Computed properties of WCrRu2N2 (Imm2)

This crystal was built from WMoRu2N2 (Imm2; itself made from Mo2N by substitution) by replacing Mo by Cr.

We optimised the atoms and lattice with plane-wave PBEsol in GPAW, keeping the symmetry. For comparison we relaxed it with the machine-learned potential MACE-MPA-0.

Computing times, on virtual CPUs of a shared server
Method | k-points | One run
PBEsol (GPAW) | 12×12×12 | 10 min on 8 CPUs
MACE-MPA-0 | n/a | under 1 s on 1 CPU
One run is the wall time to compute the 6-atom cell from scratch, at fixed geometry with those k-points, plus any analysis of its bands, orbitals and charges, which differs between methods.

A machine-learned potential finds that this structure, once disturbed, distorts and gains at least 24 meV per atom. The density of states is a broadened average over interpolated bands, and can be 20% or more from the value at the Fermi level itself. The spins were started parallel, and another order may lie lower.

data_WCrRu2N2
_symmetry_space_group_name_H-M 'Imm2'
_symmetry_Int_Tables_number 44
_cell_length_a 3.916
_cell_length_b 3.997
_cell_length_c 8.555
_cell_angle_alpha 90
_cell_angle_beta 90
_cell_angle_gamma 90
loop_
_atom_site_label
_atom_site_fract_x
_atom_site_fract_y
_atom_site_fract_z
N1 0.5 0 0.2186
N2 0 0 0.4824
Cr1 0 0 0.2495
Ru1 0 0.5 0.0385
Ru2 0 0 0.7815
W1 0 0.5 0.4796

Formation energy (eV/atom): MACE-MPA-0 gives −0.047
Spin moment per atom (μB): PBEsol gives 0.24
Volume per atom (Å³): PBEsol gives 11.16, MACE-MPA-0 gives 11.07
Bulk modulus (GPa): MACE-MPA-0 gives 214
Density of states at E_F (states/eV per atom): PBEsol gives 0.68

It has no band gap in PBEsol, and the states at the Fermi level are mainly Ru d and Cr d. Local-orbital PBE in the program CP2K disagrees on the density of states at E_F, giving 1.13 states/eV per atom.

At 0 K, MACE-MPA-0 finds a vibration that is very soft or unstable.